Relaxed structures: Ta3Rh5

Biaxial strain was applied to Ta3Rh5 in the (001) plane. Positive strain is tensile. The atoms and the rest of the lattice relaxed, so that the only stress is the imposed one.

Ta3Rh5 (Cmmm), relaxed in BEEF-vdW (VASP):
{"group": "Cmmm", "cell": {"a": 7.652, "b": 8.173, "c": 3.999}, "sites": [["Rh", "2b", 0, 0.5, 0], ["Rh", "4e", 0.25, 0.25, 0], ["Rh", "4h", 0.2317, 0, 0.5], ["Ta", "2a", 0, 0, 0], ["Ta", "4j", 0, 0.2804, 0.5]]}

Ta3Rh5 (Cmmm), relaxed in HSE06 (our DFT code):
{"group": "Cmmm", "cell": {"a": 7.487, "b": 8.135, "c": 3.967}, "sites": [["Rh", "2b", 0, 0.5, 0], ["Rh", "4e", 0.25, 0.25, 0], ["Rh", "4h", 0.2275, 0, 0.5], ["Ta", "2a", 0, 0, 0], ["Ta", "4j", 0, 0.288, 0.5]]}

Ta3Rh5 (Cmmm), -1.6% biaxial strain in the (001) plane, relaxed in r2SCAN (our DFT code):
{"group": "Cmmm", "cell": {"a": 7.441, "b": 7.99, "c": 4.046}, "sites": [["Rh", "2b", 0, 0.5, 0], ["Rh", "4e", 0.25, 0.25, 0], ["Rh", "4h", 0.2279, 0, 0.5], ["Ta", "2a", 0, 0, 0], ["Ta", "4j", 0, 0.2843, 0.5]]}

Ta3Rh5 (Cmmm), -1.6% biaxial strain in the (001) plane, relaxed in PBEsol (our DFT code):
{"group": "Cmmm", "cell": {"a": 7.451, "b": 7.907, "c": 4.015}, "sites": [["Rh", "2b", 0, 0.5, 0], ["Rh", "4e", 0.25, 0.25, 0], ["Rh", "4h", 0.2327, 0, 0.5], ["Ta", "2a", 0, 0, 0], ["Ta", "4j", 0, 0.2799, 0.5]]}

Ta3Rh5 (Cmmm), -1.6% biaxial strain in the (001) plane, relaxed in BEEF-vdW (VASP):
{"group": "Cmmm", "cell": {"a": 7.529, "b": 8.042, "c": 4.087}, "sites": [["Rh", "2b", 0, 0.5, 0], ["Rh", "4e", 0.25, 0.25, 0], ["Rh", "4h", 0.2289, 0, 0.5], ["Ta", "2a", 0, 0, 0], ["Ta", "4j", 0, 0.2821, 0.5]]}

Ta3Rh5 (Cmmm), -1.6% biaxial strain in the (001) plane, relaxed in HSE06 (our DFT code):
{"group": "Cmmm", "cell": {"a": 7.369, "b": 8.004, "c": 4.049}, "sites": [["Rh", "2b", 0, 0.5, 0], ["Rh", "4e", 0.25, 0.25, 0], ["Rh", "4h", 0.2239, 0, 0.5], ["Ta", "2a", 0, 0, 0], ["Ta", "4j", 0, 0.2892, 0.5]]}

Ta3Rh5 (Cmmm), -0.8% biaxial strain in the (001) plane, relaxed in r2SCAN (our DFT code):
{"group": "Cmmm", "cell": {"a": 7.502, "b": 8.055, "c": 4.003}, "sites": [["Rh", "2b", 0, 0.5, 0], ["Rh", "4e", 0.25, 0.25, 0], ["Rh", "4h", 0.2294, 0, 0.5], ["Ta", "2a", 0, 0, 0], ["Ta", "4j", 0, 0.2837, 0.5]]}

Ta3Rh5 (Cmmm), -0.8% biaxial strain in the (001) plane, relaxed in PBEsol (our DFT code):
{"group": "Cmmm", "cell": {"a": 7.511, "b": 7.971, "c": 3.971}, "sites": [["Rh", "2b", 0, 0.5, 0], ["Rh", "4e", 0.25, 0.25, 0], ["Rh", "4h", 0.2339, 0, 0.5], ["Ta", "2a", 0, 0, 0], ["Ta", "4j", 0, 0.2792, 0.5]]}

Ta3Rh5 (Cmmm), -0.8% biaxial strain in the (001) plane, relaxed in BEEF-vdW (VASP):
{"group": "Cmmm", "cell": {"a": 7.59, "b": 8.108, "c": 4.043}, "sites": [["Rh", "2b", 0, 0.5, 0], ["Rh", "4e", 0.25, 0.25, 0], ["Rh", "4h", 0.2303, 0, 0.5], ["Ta", "2a", 0, 0, 0], ["Ta", "4j", 0, 0.2813, 0.5]]}

Ta3Rh5 (Cmmm), -0.8% biaxial strain in the (001) plane, relaxed in HSE06 (our DFT code):
{"group": "Cmmm", "cell": {"a": 7.429, "b": 8.069, "c": 4.007}, "sites": [["Rh", "2b", 0, 0.5, 0], ["Rh", "4e", 0.25, 0.25, 0], ["Rh", "4h", 0.2259, 0, 0.5], ["Ta", "2a", 0, 0, 0], ["Ta", "4j", 0, 0.2885, 0.5]]}

Ta3Rh5 (Cmmm), +0.8% biaxial strain in the (001) plane, relaxed in r2SCAN (our DFT code):
{"group": "Cmmm", "cell": {"a": 7.623, "b": 8.185, "c": 3.918}, "sites": [["Rh", "2b", 0, 0.5, 0], ["Rh", "4e", 0.25, 0.25, 0], ["Rh", "4h", 0.2317, 0, 0.5], ["Ta", "2a", 0, 0, 0], ["Ta", "4j", 0, 0.2825, 0.5]]}

Ta3Rh5 (Cmmm), +0.8% biaxial strain in the (001) plane, relaxed in PBEsol (our DFT code):
{"group": "Cmmm", "cell": {"a": 7.633, "b": 8.1, "c": 3.89}, "sites": [["Rh", "2b", 0, 0.5, 0], ["Rh", "4e", 0.25, 0.25, 0], ["Rh", "4h", 0.2354, 0, 0.5], ["Ta", "2a", 0, 0, 0], ["Ta", "4j", 0, 0.2785, 0.5]]}

Ta3Rh5 (Cmmm), +0.8% biaxial strain in the (001) plane, relaxed in BEEF-vdW (VASP):
{"group": "Cmmm", "cell": {"a": 7.713, "b": 8.238, "c": 3.957}, "sites": [["Rh", "2b", 0, 0.5, 0], ["Rh", "4e", 0.25, 0.25, 0], ["Rh", "4h", 0.2327, 0, 0.5], ["Ta", "2a", 0, 0, 0], ["Ta", "4j", 0, 0.2797, 0.5]]}

Ta3Rh5 (Cmmm), +0.8% biaxial strain in the (001) plane, relaxed in HSE06 (our DFT code):
{"group": "Cmmm", "cell": {"a": 7.548, "b": 8.199, "c": 3.924}, "sites": [["Rh", "2b", 0, 0.5, 0], ["Rh", "4e", 0.25, 0.25, 0], ["Rh", "4h", 0.229, 0, 0.5], ["Ta", "2a", 0, 0, 0], ["Ta", "4j", 0, 0.2873, 0.5]]}

Ta3Rh5 (Cmmm), +1.6% biaxial strain in the (001) plane, relaxed in r2SCAN (our DFT code):
{"group": "Cmmm", "cell": {"a": 7.683, "b": 8.25, "c": 3.877}, "sites": [["Rh", "2b", 0, 0.5, 0], ["Rh", "4e", 0.25, 0.25, 0], ["Rh", "4h", 0.2326, 0, 0.5], ["Ta", "2a", 0, 0, 0], ["Ta", "4j", 0, 0.2819, 0.5]]}

Ta3Rh5 (Cmmm), +1.6% biaxial strain in the (001) plane, relaxed in PBEsol (our DFT code):
{"group": "Cmmm", "cell": {"a": 7.693, "b": 8.164, "c": 3.85}, "sites": [["Rh", "2b", 0, 0.5, 0], ["Rh", "4e", 0.25, 0.25, 0], ["Rh", "4h", 0.236, 0, 0.5], ["Ta", "2a", 0, 0, 0], ["Ta", "4j", 0, 0.2781, 0.5]]}

Ta3Rh5 (Cmmm), +1.6% biaxial strain in the (001) plane, relaxed in BEEF-vdW (VASP):
{"group": "Cmmm", "cell": {"a": 7.774, "b": 8.304, "c": 3.916}, "sites": [["Rh", "2b", 0, 0.5, 0], ["Rh", "4e", 0.25, 0.25, 0], ["Rh", "4h", 0.2335, 0, 0.5], ["Ta", "2a", 0, 0, 0], ["Ta", "4j", 0, 0.2791, 0.5]]}

Ta3Rh5 (Cmmm), +1.6% biaxial strain in the (001) plane, relaxed in HSE06 (our DFT code):
{"group": "Cmmm", "cell": {"a": 7.608, "b": 8.264, "c": 3.883}, "sites": [["Rh", "2b", 0, 0.5, 0], ["Rh", "4e", 0.25, 0.25, 0], ["Rh", "4h", 0.2302, 0, 0.5], ["Ta", "2a", 0, 0, 0], ["Ta", "4j", 0, 0.2867, 0.5]]}

Ta3Rh5 (Cmmm), +1.6% biaxial strain in the (001) plane, other dimensions held, relaxed in r2SCAN (our DFT code):
{"group": "Cmmm", "cell": {"a": 7.683, "b": 8.25, "c": 3.96}, "sites": [["Rh", "2b", 0, 0.5, 0], ["Rh", "4e", 0.25, 0.25, 0], ["Rh", "4h", 0.2305, 0, 0.5], ["Ta", "2a", 0, 0, 0], ["Ta", "4j", 0, 0.2843, 0.5]]}

Ta3Rh5 (Cmmm), +1.6% biaxial strain in the (001) plane, other dimensions held, relaxed in PBEsol (our DFT code):
{"group": "Cmmm", "cell": {"a": 7.693, "b": 8.164, "c": 3.931}, "sites": [["Rh", "2b", 0, 0.5, 0], ["Rh", "4e", 0.25, 0.25, 0], ["Rh", "4h", 0.2341, 0, 0.5], ["Ta", "2a", 0, 0, 0], ["Ta", "4j", 0, 0.2805, 0.5]]}

Ta3Rh5 (Cmmm), +1.6% biaxial strain in the (001) plane, other dimensions held, relaxed in BEEF-vdW (VASP):
{"group": "Cmmm", "cell": {"a": 7.774, "b": 8.304, "c": 3.999}, "sites": [["Rh", "2b", 0, 0.5, 0], ["Rh", "4e", 0.25, 0.25, 0], ["Rh", "4h", 0.2312, 0, 0.5], ["Ta", "2a", 0, 0, 0], ["Ta", "4j", 0, 0.2815, 0.5]]}

Ta3Rh5 (Cmmm), +1.6% biaxial strain in the (001) plane, other dimensions held, relaxed in HSE06 (our DFT code):
{"group": "Cmmm", "cell": {"a": 7.608, "b": 8.264, "c": 3.966}, "sites": [["Rh", "2b", 0, 0.5, 0], ["Rh", "4e", 0.25, 0.25, 0], ["Rh", "4h", 0.2281, 0, 0.5], ["Ta", "2a", 0, 0, 0], ["Ta", "4j", 0, 0.289, 0.5]]}
